Computed properties of W4Se3S3Te2 (P1)

W4Se3S3Te2 was built from W2S3Te (Cm; itself made from WS2 by substitution) by replacing 50% of the S by Se in an ordered pattern.

Method
Our DFT code relaxed the cell in r2SCAN+D3(BJ), with our DFT code's soft PAW datasets, plane waves to 500 eV, Gaussian smearing of 0.02 eV. A copy was also relaxed with the hybrid HSE06+D3(BJ) (our DFT code).

Computing times, on virtual CPUs of a shared AMD EPYC server
Method | k-points | One run
r2SCAN+D3(BJ) (our DFT code) | 5×5×4 | 3.9 min on 1 CPU
r2SCAN+D3(BJ) (VASP) | 5×5×4 | not given
MN12-L (VASP) | 5×5×4 | not given
r2SCAN+rVV10 (VASP) | 5×5×4 | not given
HISS (our DFT code) | 3×3×2 | 2.2 min on 1 CPU
HSE06+D3(BJ) (our DFT code) | 3×3×3 | 96 s on 2 CPUs
One run is the wall time to compute the 12-atom cell from scratch, at fixed geometry with those k-points, plus any analysis of its bands, orbitals and charges, which differs between methods. Semilocal runs correct the energies, forces and stresses of HSE06+D3(BJ) (our DFT code) for a coarse k-mesh, and a single run's time leaves them out.

Spin-orbit coupling is left out of the properties listed below, though the crystal holds Te and W. The formation energy's elemental references include the S8 molecule. HSE06+D3(BJ) (our DFT code): In tests on layered crystals, this functional made a layer's own lattice about 1% too small, and put the layers about 3% too close. The HSE06+D3(BJ) k-mesh is coarse, which can put its gap about 0.05 eV off.

Structure
data_W4Se3S3Te2
_symmetry_space_group_name_H-M 'P1'
_symmetry_Int_Tables_number 1
_cell_length_a 6.604
_cell_length_b 6.605
_cell_length_c 6.891
_cell_angle_alpha 75.66
_cell_angle_beta 89.46
_cell_angle_gamma 60.07
loop_
_atom_site_label
_atom_site_fract_x
_atom_site_fract_y
_atom_site_fract_z
S1 0.793 0.9147 0.7558
S2 0.2938 0.4143 0.7563
Se1 0.8711 0.7531 0.2398
Se2 0.372 0.2517 0.2405
Se3 0.7929 0.4229 0.7387
S3 0.2966 0.9145 0.7619
Te1 0.3761 0.7416 0.2742
Te2 0.8766 0.2419 0.2683
W1 0.0018 0.5088 0.9859
W2 0.4997 0.0067 0.9861
W3 0.4917 0.5052 0.9845
W4 0.9973 0.9995 0.9836

Stability
At 0 K, r2SCAN+D3(BJ) finds no imaginary vibration at the zone centre. Its r2SCAN+D3(BJ) energy of mixing from W2S3Te and W2Se3Te in the Cm structure is +11 meV/atom.

Properties
Property | Method and value
Band gap (eV) | r2SCAN+D3(BJ) gives 0.94, HSE06+D3(BJ) gives 1.08
Formation energy (eV/atom) | r2SCAN+D3(BJ) gives −0.594, HSE06+D3(BJ) gives −0.620
Volume per atom (Å³) | r2SCAN+D3(BJ) gives 20.84, HSE06+D3(BJ) gives 19.21
Bulk modulus (GPa) | HSE06+D3(BJ) gives 72

In r2SCAN+D3(BJ) the gap is indirect; the valence edge is mainly W d; the conduction edge is mainly W d. The machine-learned potential SevenNet-0+D3(BJ) disagrees on the bulk modulus, giving 49 GPa. rVV10 in our DFT code disagrees on the bulk modulus, giving 51 GPa.